Crystal record: TaPbSeS (P31m)

TaPbSeS was modelled from TaPbSe2 (P-6m2) by replacing 50% of the Se by S in an ordered pattern.

How was it computed?
VASP relaxed the cell in LDA, with PBE PAW potentials (S, Se, Ta_pv, Pb_d), a 450 eV cutoff, Gaussian smearing of 0.1 eV. A copy was also relaxed with the machine-learned potential PET-OMat-S.

Computing times, on virtual CPUs of a shared server
Method | k-points | One run
LDA (VASP) | 7×7×4 | 5.1 min on 1 CPU
MS2 (VASP) | 7×7×4 | 5.5 min on 2 CPUs
PET-OMat-S | n/a | under 1 s on 1 CPU
One run is the wall time to compute the 12-atom cell from scratch, at fixed geometry with those k-points, plus any analysis of its bands, orbitals and charges, which differs between methods.

The density of states is a broadened average over interpolated bands, and can be 20% or more from the value at the Fermi level itself. The orbitals' densities at the program's own Fermi level add up to more than the LDA density of states. Two such values in three are over 10% too low, and some by half. The formation energy's elemental references include the S8 molecule.

Where are the atoms?
The crystal is trigonal (P31m). Its primitive cell in POSCAR format:
TaPbSeS
1.0
5.0161 0 -2.8961
-5.0161 0 -2.8961
0 9.0608 0
S Se Ta Pb
3 3 3 3
Direct
0 0.6667 0.3311
0.6667 0 0.3311
0.3333 0.3333 0.6613
0.3333 0.3333 0.3089
0 0.6667 0.6837
0.6667 0 0.6837
0.9999 0.9999 0.4968
0.3333 0.6667 0.4968
0.6667 0.3333 0.4968
0 0.6667 0.0148
0.3333 0.3333 0.9802
0.6667 0 0.0148

What does the calculation predict?
Property | LDA | PET-OMat-S
Formation energy (eV/atom) | −0.869 | −0.762
Volume per atom (Å³) | 21.94 | 23.56
Bulk modulus (GPa) | n/a | 59
Density of states within 0.4 eV of E_F (states/eV per atom) | 0.32 | n/a

It has no band gap in LDA.

What is known of its stability?
At 0 K, PET-OMat-S finds no imaginary vibration in a supercell of 48 atoms.